Relaxed structures: RhAsI

Sheets with different numbers of (0001) layers were taken from layered RhAsI, stacked as in the bulk. Indices refer to the conventional cell of the ordered crystal (P3m1). Each sheet stands free in vacuum, and its atoms and in-plane lattice relaxed.

A sheet of RhAsI (P3m1), 1 layer, relaxed in PBE+D3(BJ) (GPAW):
3
Lattice="3.7812 0 0 -1.8906 3.2746 0 0 0 15.7941" pbc="T T F"
I 1.891 1.092 6.442
Rh 0 0 8.258
As 0 2.183 9.301

A sheet of RhAsI (P3m1), 2 layers, relaxed in PBE+D3(BJ) (GPAW) (doubtful):
6
Lattice="3.7747 0 0 -1.8874 3.269 0 0 0 21.1181" pbc="T T F"
I 1.887 1.09 6.404
Rh 0 0 8.19
As 0 2.179 9.255
I 1.887 1.09 11.818
Rh 0 0 13.621
As 0 2.179 14.689

A sheet of RhAsI (P3m1), 3 layers, relaxed in PBE+D3(BJ) (GPAW) (doubtful):
9
Lattice="3.7748 0 0 -1.8874 3.269 0 0 0 26.442" pbc="T T F"
I 1.887 1.09 6.376
Rh 0 0 8.159
As 0 2.179 9.226
I 1.887 1.09 11.786
Rh 0 0 13.542
As 0 2.179 14.626
I 1.887 1.09 17.177
Rh 0 0 18.979
As 0 2.179 20.051
